Relaxed structures: TiGe3O8

In TiGe3O8, one O atom in 16 (site 2 of 3) was replaced by N or F. All runs used one cell of 24 atoms, in which the atoms and the lattice relaxed.

N substituting for O (site 2 of 3) in TiGe3O8 (Cmmm), 1 in 16, spin-polarized, relaxed in PBEsol (GPAW):
{"group": "Imm2", "cell": {"a": 6.337, "b": 11.691, "c": 6.364}, "sites": [["Ge", "2a", 0, 0, 0.5012], ["Ge", "2b", 0, 0.5, 0.4959], ["Ge", "4d", 0, 0.1241, 0.0001], ["Ge", "4d", 0, 0.3745, 0.0011], ["N", "2b", 0, 0.5, 0.8024], ["O", "2a", 0, 0, 0.195], ["O", "2a", 0, 0, 0.8056], ["O", "2b", 0, 0.5, 0.1987], ["O", "4d", 0, 0.2482, 0.8096], ["O", "4d", 0, 0.2498, 0.1903], ["O", "8e", 0.1959, 0.1221, 0.4992], ["O", "8e", 0.1974, 0.3762, 0.4997], ["Ti", "4d", 0, 0.2506, 0.5017]]}

F substituting for O (site 2 of 3) in TiGe3O8 (Cmmm), 1 in 16, spin-polarized, relaxed in PBEsol (GPAW):
{"group": "Imm2", "cell": {"a": 6.234, "b": 11.807, "c": 6.446}, "sites": [["F", "2b", 0, 0.5, 0.8035], ["Ge", "2a", 0, 0, 0.4997], ["Ge", "2b", 0, 0.5, 0.4698], ["Ge", "4d", 0, 0.1217, 0.0015], ["Ge", "4d", 0, 0.3672, 0.0122], ["O", "2a", 0, 0, 0.1954], ["O", "2a", 0, 0, 0.8046], ["O", "2b", 0, 0.5, 0.1812], ["O", "4d", 0, 0.2459, 0.194], ["O", "4d", 0, 0.2488, 0.8141], ["O", "8e", 0.1948, 0.3796, 0.4991], ["O", "8e", 0.1998, 0.1212, 0.4978], ["Ti", "4d", 0, 0.2503, 0.5074]]}
